InCu2Sb (Pmmm)

InCu2Sb was built from InAu2Sb (Pmmm) by replacing Au by Cu.

Method
PBEsol: plane-wave DFT (VASP), gave the structure
HSE06: hybrid DFT (VASP), at the PBEsol geometry
SevenNet-l3i5: machine-learned potential, relaxed for itself
r2SCAN: meta-GGA DFT (GPAW), relaxed for itself

Computing times, on virtual CPUs of a shared Intel Xeon server
Method | k-points | One run
PBEsol (VASP) | 11×11×8 | not given
r2SCAN (GPAW) | 11×11×8 | 2.6 min on 8 CPUs
OFR2 (VASP) | 11×11×8 | not given
HSE06 (VASP) | 10×10×6 | not given
SevenNet-l3i5 | n/a | under 1 s on 1 CPU
One run is the wall time to compute the 4-atom cell from scratch, at fixed geometry with those k-points, plus any analysis of its bands, orbitals and charges, which differs between methods. HSE06 (VASP) takes its exact exchange from every second k-point along each axis.

A machine-learned potential finds that this structure, once disturbed, distorts and gains at least 115 meV per atom. PBEsol: This metal's phonons change too much with the k-mesh or smearing to give. The Fermi velocity is from interpolated bands, which at times puts it 10 to 20% too low. HSE06 tends to make a metal's bands too wide and its moments too large, so a GGA is often nearer to measurement. The density of states is a broadened average over interpolated bands, and can be 20% or more from the value at the Fermi level itself.

Structure
The crystal is orthorhombic (Pmmm). Its primitive cell in JSON:
{"lattice_angstrom": [[4.1157, 0.0, 0.0], [0.0, 3.3908, 0.0], [0.0, 0.0, 5.4339]], "species": ["In", "Sb", "Cu", "Cu"], "fractional": [[0.0, 0.0, 0.5], [0.5, 0.5, 0.0], [0.0, 0.0, 0.0], [0.5, 0.5, 0.5]]}

Properties
Method | Formation energy (eV/atom) | Volume per atom (Å³) | Density of states at E_F (states/eV per atom) | Mean Fermi velocity (10⁵ m/s)
PBEsol | 0.195 | 18.96 | 0.38 | 10.2
HSE06 | n/a | n/a | 0.30 | 11.9
SevenNet-l3i5 | 0.162 | 20.04 | n/a | n/a
r2SCAN | 0.195 | 19.45 | 0.36 | 10.8

It has no band gap in PBEsol. It has none in HSE06 either.

Stability
At 0 K, PBEsol finds almost no stiffness against one strain. In PBEsol it is unstable against its elements.